Relaxed structures from a DFT study of Mo on Ti's site in BaTiO3 (P4mm)

They can include metastable forms and reference structures, such as a clean host or a free molecule. Learned potentials proposed many of the starting structures, and made any amorphous part.

A periodic cell (Ba12MoO36Ti11, charge +2), relaxed in r2SCAN:
60
Lattice="-3.972 -7.944 -4.1134 3.972 -7.944 4.1134 -7.944 3.972 4.1134" pbc="T T T"
Ti -6.055 -5.964 -2.155
O -1.979 -11.899 -2.009
O -3.961 -9.918 -2.014
O -5.94 -7.942 -2.006
O -1.979 -7.867 -1.977
O -7.922 -5.96 -2.021
O -3.883 -5.957 -1.987
O -1.979 -4.044 -1.977
Ba -3.994 -7.956 -0.002
Ba -7.933 -3.985 -0.04
Ba -3.992 -3.958 -0.005
O -1.966 -13.901 0.12
O -5.964 -9.934 0.088
O -1.986 -9.928 0.105
O -5.956 -5.956 0.11
O -1.981 -5.957 0.059
O -9.922 -5.937 0.132
O -5.982 -1.979 0.131
O -1.975 -1.984 0.101
Ti -5.975 -9.937 1.907
Ti -2.013 -9.944 1.948
Ti -1.945 -1.98 1.943
Ti -9.923 -6.031 1.965
Ti -5.978 -5.962 1.953
Ti -2.002 -5.961 1.964
Mo -9.927 -1.985 2.012
Ti -5.878 -1.985 1.964
O -5.957 -11.916 2.11
O -1.968 -11.919 2.11
O -7.941 -9.932 2.108
O -3.973 -9.933 2.099
O 0.019 -9.941 2.107
O -5.958 -7.951 2.107
O 1.992 -7.957 2.103
O -1.974 -7.936 2.095
O -3.952 -5.956 2.084
O 0.017 -5.957 2.092
O -7.944 -5.948 2.11
O -5.966 -3.965 2.114
O -1.976 -3.969 2.089
O -8.018 -1.986 2.133
O -3.984 -1.983 2.087
O -5.965 0.005 2.115
Ba -7.958 -7.933 4.081
Ba -3.961 -7.93 4.061
Ba -0.019 -7.938 4.077
Ba -7.933 -3.987 4.105
Ba -3.975 -3.977 4.069
Ba -0.018 -3.985 4.082
Ba -7.928 0.007 4.105
Ba -3.975 -0.001 4.08
O -5.95 -5.978 4.246
O -1.994 -5.957 4.211
O -5.956 -1.983 4.229
O -5.952 -9.929 4.289
Ti -2.053 -5.961 6.062
Ti -5.992 -5.892 6.078
Ti -5.963 -1.992 6.063
O -3.966 -5.969 6.22
Ba -3.984 -3.98 8.189

A periodic cell (Ba12MoO36Ti11, atomic moments summing to 1.8 μB), relaxed in r2SCAN:
60
Lattice="-3.972 -7.944 -4.1134 3.972 -7.944 4.1134 -7.944 3.972 4.1134" pbc="T T T"
Ti -5.995 -5.962 -2.139
Mo -1.987 -5.958 -2.056
O -1.984 -11.934 -2.002
O -3.985 -9.946 -2.016
O -5.965 -7.951 -2.002
O -1.984 -8.027 -2.021
O -7.932 -5.957 -2.018
O -3.979 -5.962 -1.989
Ba -3.99 -7.965 -0.009
Ba -7.951 -3.977 -0.027
Ba -3.99 -3.955 -0.013
O -1.976 -13.901 0.123
O -5.959 -9.933 0.112
O -1.989 -9.941 0.104
O -9.922 -5.978 0.089
O -5.955 -5.955 0.11
O -1.984 -5.958 0.065
O -5.971 -1.981 0.123
O -1.987 -1.972 0.102
Ti -5.958 -9.936 1.962
Ti -1.983 -9.938 1.955
Ti -9.931 -5.961 1.958
Ti -5.98 -5.962 1.967
Ti -1.997 -5.964 1.994
Ti -5.929 -1.991 1.972
Ti -1.967 -1.989 1.957
O -5.946 -11.919 2.098
O -1.989 -11.909 2.11
O 1.988 -11.833 2.093
O -7.939 -9.931 2.109
O -3.977 -9.932 2.107
O -0.015 -9.914 2.102
O -5.945 -7.942 2.102
O -1.995 -7.939 2.098
O 1.988 -7.921 2.112
O -7.927 -5.975 2.1
O -3.948 -5.958 2.085
O -0.011 -5.956 2.088
O -5.95 -3.973 2.104
O -1.998 -3.968 2.096
O -7.935 -1.981 2.13
O -3.982 -1.982 2.1
O -5.951 0.015 2.1
Ba -7.934 -7.938 4.084
Ba -3.981 -7.941 4.083
Ba -0.008 -7.944 4.076
Ba -7.929 -3.992 4.109
Ba -3.974 -3.973 4.091
Ba -0.009 -3.973 4.079
Ba -7.931 0.019 4.11
Ba -3.973 -0.001 4.096
O -5.958 -9.934 4.222
O -1.984 -5.957 4.196
O -5.951 -5.934 4.207
O -5.955 -1.982 4.211
Ti -5.964 -5.958 6.075
Ti -2.013 -5.965 6.074
Ti -5.955 -1.988 6.066
O -3.955 -5.94 6.207
Ba -3.964 -3.979 8.197

A periodic cell (Ba12MoO36Ti11, charge -2), relaxed in r2SCAN:
60
Lattice="-3.972 -7.944 -4.1134 3.972 -7.944 4.1134 -7.944 3.972 4.1134" pbc="T T T"
O -1.992 -7.935 -2.054
Ti -5.938 -5.961 -2.101
Mo -1.98 -5.958 -2.051
O -3.972 -9.917 -2.024
O -5.952 -7.924 -2.029
O -7.971 -5.956 -2.016
O -3.996 -5.95 -2.024
O -5.966 -9.926 0.014
Ba -3.998 -7.967 0.01
O -9.939 -5.965 0.048
Ba -7.937 -3.981 -0.021
Ba -3.98 -3.956 0.014
Ba 0.004 -3.954 0.005
O -5.942 -1.982 0.029
O -2.011 -13.896 0.072
O -1.983 -9.931 0.058
O -2 -5.958 0.056
O -5.974 -5.946 0.069
O -1.987 -1.976 0.072
Ti -1.985 -9.927 2.011
Ti -9.92 -5.961 2.022
Ti -5.941 -5.959 2.02
Ti -1.987 -5.957 1.968
Ti -5.965 -1.98 1.978
Ti -1.99 -1.991 2.032
O -1.983 -11.912 2.087
Ti -5.938 -9.937 2.095
O -3.971 -9.931 2.063
O 0.017 -9.941 2.074
O -5.966 -7.932 2.064
O -1.982 -7.947 2.073
O 1.984 -7.94 2.058
O -3.976 -5.956 2.083
O -0.002 -5.96 2.089
O -7.964 -5.945 2.089
O -5.962 -3.957 2.074
O -1.978 -3.971 2.069
O 1.977 -3.973 2.063
O -7.92 -1.987 2.056
O -3.963 -1.982 2.079
O -9.929 -0.007 2.054
O -5.97 -0.015 2.073
O -5.957 -9.931 4.06
Ba -7.955 -7.951 4.094
Ba -3.961 -7.936 4.091
Ba 0.012 -7.931 4.104
Ba 3.958 -7.944 4.101
Ba -7.936 -3.977 4.11
Ba -3.951 -3.957 4.096
Ba -0.003 -3.972 4.103
Ba -3.956 -0.007 4.098
O -1.998 -5.964 4.197
O -5.958 -5.946 4.151
O -5.965 -1.982 4.186
Ti -5.958 -5.952 6.126
Ti -1.968 -5.956 6.116
Ti -5.951 -1.982 6.093
O -3.98 -5.968 6.209
O -2 -3.978 6.177
O -4.004 -1.985 6.197

A periodic cell (Ba12MoO36Ti11, charge -2, atomic moments summing to 1.9 μB), relaxed in r2SCAN:
60
Lattice="-3.972 -7.944 -4.1134 3.972 -7.944 4.1134 -7.944 3.972 4.1134" pbc="T T T"
Ti -5.95 -5.959 -2.1
O -1.996 -11.931 -2.021
O -3.982 -9.942 -2.019
O -1.99 -8.014 -2.031
O -5.979 -7.944 -2.029
O -7.963 -5.952 -2.017
O -4.045 -5.957 -2.024
Mo -1.985 -5.959 -2.037
Ba -3.992 -7.964 0.009
Ba -7.942 -7.944 0.006
Ba -7.946 -3.983 -0.002
Ba -3.982 -3.961 0.004
O -1.999 -13.899 0.076
O -5.962 -9.93 0.052
O -1.981 -9.936 0.061
O -9.929 -5.971 0.059
O -5.966 -5.953 0.078
O -1.986 -5.959 0.086
O -5.944 -1.983 0.053
O -1.985 -1.978 0.065
Ti -1.973 -9.931 2.008
Ti -9.925 -5.956 2.019
Ti -5.956 -5.961 2.028
Ti -1.982 -5.962 2.024
Ti -5.957 -1.988 1.996
Ti -1.983 -1.991 2.035
O -5.957 -11.916 2.071
O -2.007 -11.905 2.085
O 1.986 -11.847 2.082
O -7.961 -9.931 2.092
Ti -5.943 -9.936 2.071
O -3.971 -9.927 2.081
O -0.009 -9.919 2.087
O -5.957 -7.938 2.073
O -2.001 -7.945 2.079
O 1.978 -7.929 2.092
O -7.943 -5.971 2.1
O -3.974 -5.962 2.096
O -0.013 -5.96 2.095
O -5.947 -3.974 2.078
O -2.001 -3.975 2.079
O -7.869 -1.987 2.083
O -3.965 -1.99 2.094
O -5.947 0.002 2.075
O -5.959 -9.932 4.077
Ba -7.936 -7.936 4.102
Ba -3.978 -7.935 4.108
Ba 0.007 -7.944 4.104
Ba -7.923 -3.988 4.119
Ba -3.971 -3.972 4.119
Ba -0.004 -3.967 4.107
Ba -7.925 0.02 4.121
Ba -7.941 3.958 4.106
O -1.987 -5.961 4.185
O -5.956 -5.942 4.169
O -5.956 -1.984 4.193
Ti -5.947 -5.961 6.141
Ti -1.975 -5.96 6.133
Ti -5.944 -1.985 6.112
O -3.971 -5.946 6.209

A periodic cell (Ba12MoO36Ti11, charge -4), relaxed in r2SCAN:
60
Lattice="-3.972 -7.944 -4.1134 3.972 -7.944 4.1134 -7.944 3.972 4.1134" pbc="T T T"
O -1.983 -11.924 -2.03
O -3.979 -9.932 -2.033
Ti -1.977 -9.91 -2.022
O -1.983 -7.97 -2.03
O -5.955 -7.937 -2.024
Ti -5.918 -5.954 -2.022
O -4.016 -5.953 -2.017
Mo -1.979 -5.953 -2.029
O -7.968 -5.944 -2.011
O -1.98 -3.938 -2.032
O -1.99 -13.895 0.037
Ba -3.971 -11.921 0.03
Ba -0.016 -11.918 0.015
O -5.947 -9.924 0.002
O -1.976 -9.926 0.032
Ba -3.985 -7.962 0.04
Ba -7.927 -7.949 0.023
Ba 0.018 -7.937 0.035
O -9.932 -5.958 0.023
O -5.957 -5.951 0.035
Ba -7.924 -3.986 0.02
Ba -3.971 -3.952 0.039
Ba 0.018 -3.953 0.033
O -5.939 -1.981 0.024
Ba -0.014 -0.003 0.011
O -1.982 -5.954 0.07
O -1.979 -1.975 0.052
Ti -1.989 -5.951 2.014
Ti -5.982 -1.978 2.045
O -5.951 -11.904 2.094
O -1.988 -11.901 2.094
O -7.951 -9.923 2.093
Ti -5.93 -9.926 2.14
O -3.97 -9.919 2.085
Ti -1.975 -9.929 2.079
O -0.001 -9.919 2.077
Ti 1.988 -9.942 2.07
O -5.948 -7.936 2.088
O -1.982 -7.941 2.089
O 1.989 -7.929 2.082
O -7.932 -5.958 2.096
Ti -5.954 -5.955 2.087
O -3.964 -5.959 2.095
O 0.006 -5.954 2.094
O -5.939 -3.97 2.086
O -1.981 -3.974 2.083
O -7.888 -1.984 2.079
O -3.95 -1.988 2.086
Ti -1.986 -1.98 2.081
O -5.946 0.001 2.092
O -5.948 -9.925 4.097
Ba -3.945 -7.921 4.137
Ba 0.013 -7.92 4.146
O -5.957 -5.948 4.136
Ba -3.944 -3.955 4.142
O -1.988 -5.955 4.19
O -5.951 -1.983 4.175
Ti -1.973 -5.954 6.187
O -3.964 -5.945 6.212
Ti -5.947 -1.982 6.172

A periodic cell (Ba12MoO36Ti11, charge -3, atomic moments summing to 0.9 μB), relaxed in r2SCAN:
60
Lattice="-3.972 -7.944 -4.1134 3.972 -7.944 4.1134 -7.944 3.972 4.1134" pbc="T T T"
O -1.99 -7.971 -2.053
Ti -5.927 -5.963 -2.077
O -5.964 -7.938 -2.036
O -4.018 -5.953 -2.035
Mo -1.983 -5.958 -2.046
O -7.977 -5.95 -2.022
Ba -0.021 -11.92 -0.017
O -1.984 -9.931 0.034
Ba -3.994 -7.968 0.009
O -9.94 -5.963 0.036
O -5.966 -5.949 0.04
Ba -7.941 -3.991 -0.016
Ba -3.974 -3.956 0.015
O -5.946 -1.983 0.02
O -2.003 -13.896 0.056
O -1.99 -5.958 0.05
O -1.985 -1.978 0.051
Ti -1.979 -9.93 2.03
Ti -5.951 -5.957 2.038
Ti -1.994 -5.958 1.98
Ti -9.921 -5.946 2.043
Ti -5.981 -1.981 1.992
Ti -1.991 -1.988 2.04
O -5.965 -11.913 2.068
O -1.994 -11.906 2.084
O -7.969 -9.925 2.081
Ti -5.935 -9.934 2.105
O -3.977 -9.925 2.065
O 0 -9.926 2.064
O -5.959 -7.936 2.068
O -1.992 -7.944 2.072
O 1.982 -7.93 2.063
O -7.95 -5.959 2.08
O -3.971 -5.961 2.074
O -0.003 -5.96 2.081
O -5.954 -3.968 2.068
O -1.987 -3.977 2.066
O 1.977 -3.984 2.066
O -7.898 -1.987 2.054
O -3.958 -1.989 2.072
O -0.018 -1.988 2.076
O -5.959 -0.004 2.07
O -5.955 -9.927 4.069
Ba -3.957 -7.927 4.103
Ba 0.015 -7.926 4.113
Ba 3.955 -7.949 4.098
O -5.959 -5.948 4.137
Ba -7.935 -3.977 4.12
Ba -3.953 -3.956 4.108
Ba -0.002 -3.977 4.109
O -1.99 -1.983 4.115
Ba -7.933 0.022 4.121
Ba -3.962 -0.006 4.103
O -1.994 -5.961 4.186
O -5.964 -1.984 4.177
Ti -5.959 -5.967 6.142
Ti -1.972 -5.957 6.132
Ti -5.952 -1.983 6.115
O -5.957 -7.913 6.169
O -3.968 -5.952 6.2

A periodic cell (Ba12MoO36Ti11, charge -1, atomic moments summing to 2.7 μB), relaxed in r2SCAN:
60
Lattice="-3.972 -7.944 -4.1134 3.972 -7.944 4.1134 -7.944 3.972 4.1134" pbc="T T T"
Ti -5.957 -5.96 -2.135
O -1.991 -11.934 -2.001
O -3.986 -9.945 -2.008
O -1.988 -8.018 -2.019
O -5.975 -7.95 -2.004
O -7.959 -5.953 -2.011
O -4.048 -5.957 -2.019
Mo -1.986 -5.959 -2.04
Ba -4.002 -7.967 -0.009
Ba -7.955 -3.974 -0.021
Ba -3.992 -3.961 -0.014
O -2.006 -13.9 0.107
O -5.961 -9.93 0.122
O -1.982 -9.935 0.097
O -9.928 -5.977 0.095
O -5.968 -5.951 0.109
O -1.991 -5.959 0.094
O -5.941 -1.983 0.082
O -1.985 -1.981 0.105
Ti -5.952 -9.935 2.038
Ti -1.981 -9.937 1.972
Ti -9.928 -5.958 1.976
Ti -5.965 -5.962 1.979
Ti -1.993 -5.965 1.983
Ti -5.964 -1.991 1.962
Ti -1.987 -1.987 1.977
O -5.95 -11.924 2.093
O -2 -11.903 2.105
O 1.989 -11.841 2.093
O -7.96 -9.928 2.1
O -3.958 -9.923 2.088
O -0.003 -9.916 2.094
O -5.949 -7.928 2.096
O -1.992 -7.938 2.097
O 1.986 -7.926 2.111
O -7.936 -5.968 2.107
O -3.967 -5.961 2.095
O -0.01 -5.96 2.093
O -5.939 -3.972 2.1
O -1.995 -3.977 2.099
O -7.869 -1.986 2.084
O -3.959 -1.992 2.1
O -5.94 0.005 2.096
O -5.958 -9.932 4.1
Ba -7.933 -7.944 4.087
Ba -3.982 -7.945 4.093
Ba 0 -7.945 4.085
Ba -7.923 -3.99 4.104
Ba -3.965 -3.969 4.104
Ba -0.013 -3.964 4.09
Ba -7.923 0.019 4.107
Ba -3.97 -0.003 4.103
O -1.986 -5.964 4.206
O -5.951 -5.936 4.202
O -5.957 -1.984 4.211
Ti -5.952 -5.957 6.084
Ti -1.986 -5.965 6.084
Ti -5.954 -1.985 6.074
O -3.96 -5.947 6.217
Ba -3.962 -3.975 8.204

A periodic cell (Ba12MoO36Ti11, charge +1, atomic moments summing to 0.9 μB), relaxed in r2SCAN:
60
Lattice="-3.972 -7.944 -4.1134 3.972 -7.944 4.1134 -7.944 3.972 4.1134" pbc="T T T"
Ti -6.053 -5.966 -2.138
O -1.982 -11.918 -2.008
O -3.969 -9.932 -2.015
O -1.982 -7.977 -2.024
O -5.932 -7.932 -1.991
O -7.924 -5.965 -2.017
O -3.873 -5.958 -1.981
O -1.976 -3.938 -2.025
Ba -3.986 -7.968 0.001
Ba -7.951 -3.973 -0.03
Ba -3.981 -3.952 -0.005
O -1.967 -13.902 0.134
O -5.957 -9.932 0.116
O -1.986 -9.941 0.113
O -9.925 -5.974 0.096
O -1.983 -5.955 0.085
O -5.949 -5.949 0.107
O -5.973 -1.98 0.132
O -1.98 -1.972 0.114
Ti -9.92 -5.984 1.947
Ti -5.981 -9.942 1.961
Ti -2.014 -9.946 1.954
Ti -5.973 -5.965 1.96
Ti -2.003 -5.969 1.983
Mo -9.933 -1.988 2.037
Ti -5.88 -1.986 1.971
Ti -1.943 -1.991 1.956
O -5.949 -11.927 2.096
O -1.959 -11.923 2.12
O -7.937 -9.93 2.099
O -3.959 -9.938 2.103
O 0.016 -9.926 2.104
O -5.949 -7.932 2.098
O -1.981 -7.939 2.104
O 1.993 -7.935 2.104
O -7.941 -5.962 2.097
O 0.003 -5.955 2.097
O -3.953 -5.949 2.091
O -5.973 -3.952 2.109
O -1.983 -3.959 2.104
O -8.026 -1.985 2.13
O -3.983 -1.974 2.099
O -5.974 -0.001 2.108
Ba -7.949 -7.943 4.079
Ba -3.981 -7.942 4.074
Ba -0.007 -7.942 4.076
Ba -7.944 -3.993 4.106
Ba -3.974 -3.972 4.084
Ba -0.011 -3.977 4.082
Ba -7.938 0.016 4.106
Ba -3.971 -0.004 4.094
O -5.955 -9.933 4.208
O -1.988 -5.963 4.205
O -5.956 -5.939 4.208
O -5.966 -1.982 4.214
Ti -2.048 -5.963 6.068
Ti -5.994 -5.94 6.061
Ti -5.973 -1.992 6.06
O -3.961 -5.952 6.208
Ba -3.974 -3.972 8.191

A periodic cell (Ba12MoO36Ti11, charge +2), relaxed in r2SCAN:
60
Lattice="-3.972 -7.944 -4.1134 3.972 -7.944 4.1134 -7.944 3.972 4.1134" pbc="T T T"
Ti -6.046 -5.983 -2.145
O -1.991 -11.894 -2.01
O -3.967 -9.908 -2.013
O -5.936 -7.915 -1.995
O -1.99 -7.893 -2.013
O -7.926 -5.953 -2.017
Mo -1.996 -5.955 -2.026
O -3.908 -5.945 -2.007
O -1.98 -4.016 -2.005
O -1.99 -5.956 -0.081
Ba -3.978 -11.903 0.001
Ba -3.981 -7.941 0.025
Ba -0.011 -7.94 0.014
Ba -7.93 -3.959 -0.023
Ba -3.98 -3.964 0.027
Ba -0.009 -3.983 0.018
O -1.986 -13.888 0.125
O -5.956 -9.925 0.124
O -1.987 -9.92 0.118
O -9.931 -5.955 0.074
O -5.96 -5.946 0.124
O -5.963 -1.973 0.131
O -1.973 -1.98 0.108
Ti -5.963 -9.882 1.946
Ti -1.941 -2.006 1.948
Ti -2.017 -9.968 1.969
Ti -9.91 -6.018 1.968
Ti -5.94 -5.915 1.965
Ti -5.887 -1.955 1.968
O -5.961 -11.95 2.116
O -1.964 -11.889 2.123
O -7.956 -9.93 2.117
O -3.972 -9.925 2.119
O 0.026 -9.931 2.115
O -5.971 -7.96 2.129
O -1.982 -7.902 2.098
O 1.989 -7.944 2.116
O -7.98 -5.946 2.102
O -3.978 -5.947 2.093
O -0.018 -5.945 2.096
O -5.981 -3.969 2.13
O -1.983 -3.948 2.091
O -8.003 -1.984 2.106
O -3.985 -1.975 2.108
O -5.97 0.003 2.117
Ti -1.974 -5.988 2.195
Ba -7.959 -7.94 4.095
Ba -3.971 -7.94 4.102
Ba -0.004 -7.95 4.118
Ba 3.953 -7.928 4.103
O -1.989 -5.951 4.127
Ba -3.968 -3.952 4.096
Ba -3.951 0.003 4.085
O -5.962 -1.976 4.243
O -5.957 -9.928 4.297
O -5.957 -5.954 4.252
Ti -6.008 -5.895 6.088
Ti -5.946 -1.989 6.081
O -3.943 -5.966 6.213
Ti -2.05 -5.923 6.178

A periodic cell (Ba26MoO78Ti25, atomic moments summing to 1.8 μB), relaxed in r2SCAN:
130
Lattice="11.9159 3.972 0 0 11.9159 -4.1134 3.972 0 12.3402" pbc="T T T"
Ti 1.985 9.929 -2.156
Ti 5.951 9.93 -2.153
Ti 9.922 9.93 -2.156
Ti 9.938 13.902 -2.153
O 1.987 7.929 -2.009
O 5.967 7.937 -2.001
O 3.985 9.913 -2.004
O 7.949 9.922 -2.002
O 11.913 9.925 -2.005
O 1.986 11.849 -2.028
O 5.96 11.911 -1.996
O 9.923 11.911 -2.003
O 7.939 13.899 -1.999
O 11.908 13.885 -2.004
Ba 3.97 3.98 -0.03
Ba 7.943 3.973 -0.022
Ba 3.972 7.941 -0.026
Ba 7.944 7.944 -0.023
Ba 11.916 7.95 -0.03
Ba 3.984 11.889 -0.006
Ba 7.948 11.907 -0.021
Ba 11.915 11.909 -0.026
O 1.986 1.986 0.121
O 5.946 1.986 0.131
O 1.987 5.976 0.103
O 5.962 5.959 0.12
O 9.942 5.958 0.13
O 1.986 9.925 0.114
O 5.962 9.927 0.124
O 9.93 9.928 0.118
O 9.926 13.899 0.119
Mo 1.985 1.986 2.049
Ti 5.982 1.983 1.971
Ti 1.981 5.955 1.956
Ti 5.942 5.956 1.963
Ti 9.9 5.956 1.972
Ti 1.986 9.915 1.961
Ti 5.961 9.921 1.97
Ti 9.934 9.925 1.961
Ti 9.927 13.892 1.961
O 3.968 1.986 2.139
O 1.988 4.039 2.089
O 5.96 3.977 2.118
O 9.928 3.968 2.118
O 3.983 5.976 2.112
O 7.951 5.962 2.117
O 11.923 5.958 2.139
O 5.965 7.949 2.116
O 1.988 7.963 2.112
O 9.931 7.95 2.12
O 3.976 9.935 2.113
O 7.944 9.938 2.117
O 11.908 9.949 2.111
O 5.957 11.923 2.113
O 9.925 11.924 2.116
O 11.915 13.907 2.11
Ba 11.904 3.947 4.107
Ba 3.984 3.995 4.107
Ba 7.941 3.973 4.095
Ba 3.971 7.954 4.092
Ba 7.937 7.951 4.095
Ba 11.903 7.967 4.106
Ba 3.974 11.909 4.091
Ba 7.938 11.913 4.093
Ba 11.915 11.923 4.089
O 1.988 1.986 4.182
O 5.953 1.984 4.229
O 5.959 5.961 4.237
O 9.936 5.958 4.231
O 5.958 9.929 4.238
O 9.931 9.935 4.238
O 13.902 9.939 4.231
O 9.926 13.903 4.233
O 13.899 13.907 4.236
Ti 5.961 1.983 6.075
Ti 5.952 5.965 6.082
Ti 9.921 5.955 6.077
Ti 13.901 5.954 6.084
Ti 5.951 9.931 6.09
Ti 9.924 9.933 6.081
Ti 13.896 9.934 6.075
Ti 9.926 13.903 6.073
Ti 13.897 13.903 6.078
O 3.964 1.989 6.21
O 7.943 1.993 6.224
O 5.956 3.971 6.223
O 9.932 3.976 6.225
O 13.904 3.979 6.213
O 3.972 5.96 6.224
O 7.949 5.958 6.223
O 11.93 5.959 6.21
O 5.958 7.941 6.224
O 9.935 7.942 6.225
O 13.903 7.943 6.212
O 3.971 9.93 6.229
O 7.949 9.928 6.228
O 11.918 9.932 6.224
O 5.959 11.914 6.223
O 9.931 11.919 6.231
O 13.902 11.92 6.228
O 11.915 13.903 6.23
Ba 3.976 3.978 8.204
Ba 7.939 3.975 8.206
Ba 11.914 3.968 8.201
Ba 3.971 7.939 8.207
Ba 7.943 7.94 8.206
Ba 11.913 7.947 8.203
Ba 3.971 11.911 8.201
Ba 7.941 11.908 8.201
Ba 11.916 11.915 8.206
O 5.953 1.986 8.346
O 5.96 5.956 8.338
O 9.94 5.956 8.342
O 13.906 5.958 8.327
O 5.957 9.911 8.327
O 9.933 9.93 8.342
O 13.899 9.926 8.34
O 13.899 13.904 8.344
Ti 5.954 1.988 10.19
Ti 5.952 5.966 10.192
Ti 9.926 5.961 10.186
Ti 13.897 5.958 10.18
O 3.974 1.984 10.343
O 7.944 1.985 10.345
O 5.959 3.972 10.334
O 9.933 3.97 10.343
O 13.904 3.976 10.34
O 7.953 5.954 10.336
O 11.925 5.953 10.338
O 13.903 7.938 10.337

A periodic cell (Ba26MoO78Ti25, charge -1, atomic moments summing to 2.7 μB), relaxed in r2SCAN:
130
Lattice="11.9159 3.972 0 0 11.9159 -4.1134 3.972 0 12.3402" pbc="T T T"
O 5.981 13.897 -4.013
Ti 1.983 9.933 -2.152
Ti 5.954 9.933 -2.153
Ti 9.926 9.93 -2.156
Ti 9.927 13.907 -2.156
O 1.99 7.926 -2.01
O 5.967 7.935 -2.003
O 3.99 9.915 -2.004
O 7.954 9.919 -2.003
O 11.915 9.923 -2.003
O 1.989 11.855 -2.024
O 5.975 11.901 -2.001
O 9.93 11.904 -2.005
O 7.964 13.894 -2.003
O 11.913 13.887 -2.003
O 1.987 1.983 0.011
Ba 3.971 3.965 -0.025
Ba 7.943 3.972 -0.024
Ba 3.975 7.942 -0.025
Ba 7.942 7.944 -0.025
Ba 11.921 7.938 -0.026
Ba 3.993 11.899 -0.006
Ba 7.946 11.918 -0.022
Ba 11.918 11.916 -0.027
O 1.987 5.975 0.101
O 5.959 5.96 0.112
O 9.91 5.96 0.099
O 1.991 9.929 0.111
O 5.963 9.932 0.12
O 9.929 9.933 0.116
O 9.933 13.903 0.122
Ti 5.956 1.982 1.96
Ti 1.988 5.951 1.96
Ti 5.959 5.951 1.958
Ti 9.931 5.956 1.96
Ti 1.989 9.923 1.96
Ti 5.963 9.923 1.968
Ti 9.934 9.924 1.959
Ti 9.926 13.894 1.968
Mo 1.988 1.985 2.076
O 4.036 1.982 2.093
O 1.988 4.034 2.092
O 5.97 3.98 2.112
O 9.92 3.964 2.111
O 3.98 5.973 2.112
O 7.929 5.966 2.111
O 11.855 5.96 2.093
O 1.989 7.97 2.111
O 5.961 7.956 2.113
O 9.917 7.961 2.114
O 3.976 9.942 2.112
O 7.942 9.944 2.116
O 11.905 9.948 2.112
O 5.959 11.922 2.119
O 9.928 11.928 2.116
O 11.921 13.912 2.11
Ba 3.993 3.984 4.106
Ba 7.941 3.967 4.094
Ba 11.902 3.954 4.103
Ba 3.975 7.947 4.091
Ba 7.939 7.945 4.092
Ba 11.899 7.959 4.104
Ba 3.986 11.924 4.1
Ba 7.935 11.923 4.102
Ba 11.916 11.919 4.09
O 1.987 1.987 4.206
O 5.966 1.984 4.242
O 5.957 5.957 4.237
O 9.923 5.958 4.23
O 5.96 9.921 4.232
O 9.932 9.931 4.237
O 13.904 9.935 4.228
O 9.942 13.901 4.229
O 13.908 13.907 4.23
Ti 5.958 1.982 6.098
Ti 5.958 5.961 6.086
Ti 9.926 5.953 6.078
Ti 13.902 5.955 6.096
Ti 5.953 9.931 6.087
Ti 9.926 9.932 6.08
Ti 13.902 9.927 6.074
Ti 9.927 13.901 6.081
Ti 13.899 13.903 6.077
O 3.973 1.989 6.217
O 7.951 1.991 6.232
O 5.959 3.972 6.229
O 9.933 3.978 6.228
O 13.906 3.982 6.216
O 3.973 5.954 6.224
O 7.946 5.957 6.228
O 11.918 5.96 6.211
O 5.96 7.935 6.223
O 9.934 7.943 6.228
O 13.904 7.946 6.213
O 3.976 9.927 6.227
O 7.953 9.926 6.229
O 11.922 9.927 6.224
O 5.962 11.893 6.22
O 9.938 11.912 6.23
O 13.906 11.916 6.223
O 11.931 13.9 6.22
Ba 3.986 3.963 8.213
Ba 7.934 3.962 8.215
Ba 11.915 3.971 8.204
Ba 3.972 7.939 8.206
Ba 7.942 7.939 8.207
Ba 11.917 7.941 8.205
Ba 7.941 11.92 8.205
Ba 11.921 11.915 8.204
O 5.959 5.96 8.337
O 9.932 5.956 8.339
O 13.896 5.957 8.328
O 5.961 9.91 8.324
O 9.937 9.926 8.341
O 13.903 9.923 8.338
O 13.905 13.901 8.338
O 5.959 1.983 8.367
Ti 5.954 5.961 10.193
Ti 9.928 5.959 10.186
Ti 13.901 5.957 10.194
O 3.953 1.982 10.327
Ti 5.955 1.985 10.278
O 7.97 1.981 10.33
O 5.961 3.982 10.333
O 9.937 3.97 10.339
O 13.904 3.971 10.336
O 7.952 5.953 10.336
O 11.916 5.954 10.328
O 13.903 7.938 10.336
Ba 3.976 0.004 12.318
